Computed properties of Ir3RuCu2 (P4mm)

Ir3RuCu2 was derived from Co3NiCu2 (P4mm; itself made from Co by substitution) by replacing Co by Ir, then replacing Ni by Ru.

Structure relaxed by r2SCAN in the program VASP. Relaxed separately: the machine-learned potential SevenNet-l3i5 and BEEF-vdW (VASP).

Computing times, on virtual CPUs of a shared Intel Xeon server
Method | k-points | One run
r2SCAN (VASP) | 14×14×4 | not given
r2SCAN (GPAW) | 14×14×4 | 2.7 min on 8 CPUs
BEEF-vdW (VASP) | 14×14×4 | not given
SevenNet-l3i5 | n/a | under 1 s on 1 CPU
PBEsol+DMFT (w2dynamics) | 18×18×4 | not given
One run is the wall time to compute the 6-atom cell from scratch, at fixed geometry with those k-points, plus any analysis of its bands, orbitals and charges, which differs between methods. DMFT's k-points and times are for primitive cells, which can have fewer atoms, and one run covers its bands and all the iterations of its loop.

BEEF-vdW is a GGA with nonlocal correlation for dispersion forces, fitted with surface chemistry in mind. The density of states is a broadened average over interpolated bands, and can be 20% or more from the value at the Fermi level itself.

Method | Formation energy (eV/atom) | Volume per atom (Å³) | Bulk modulus (GPa) | Density of states at E_F (states/eV per atom)
r2SCAN | 0.027 | 13.30 | n/a | 0.79
SevenNet-l3i5 | 0.049 | 13.86 | 186 | n/a
BEEF-vdW | 0.035 | 13.78 | n/a | 0.90

It has no band gap in r2SCAN, and the states at the Fermi level are mainly Ir d. Dynamical mean-field theory (PBEsol+DMFT in w2dynamics; U = 4.7 eV and J = 0.62 eV on Ru d) describes the paramagnet at 600 K. Such results depend on U and J. The paramagnet is a Fermi liquid. It has a mass enhancement of 1.0 and no large unscreened d moment.

At 0 K, SevenNet-l3i5 finds no imaginary vibration at the zone centre. In r2SCAN it is unstable against its elements.

The crystal is tetragonal (P4mm). Its primitive cell in POSCAR format:
Ir3RuCu2
1.0
-2.7091 0 0
0 -2.7091 0
0 0 10.8756
Ir Ru Cu
3 1 2
Direct
0 0 0.0088
0.5 0.5 0.4884
0 0 0.6619
0.5 0.5 0.842
0.5 0.5 0.1762
0 0 0.3227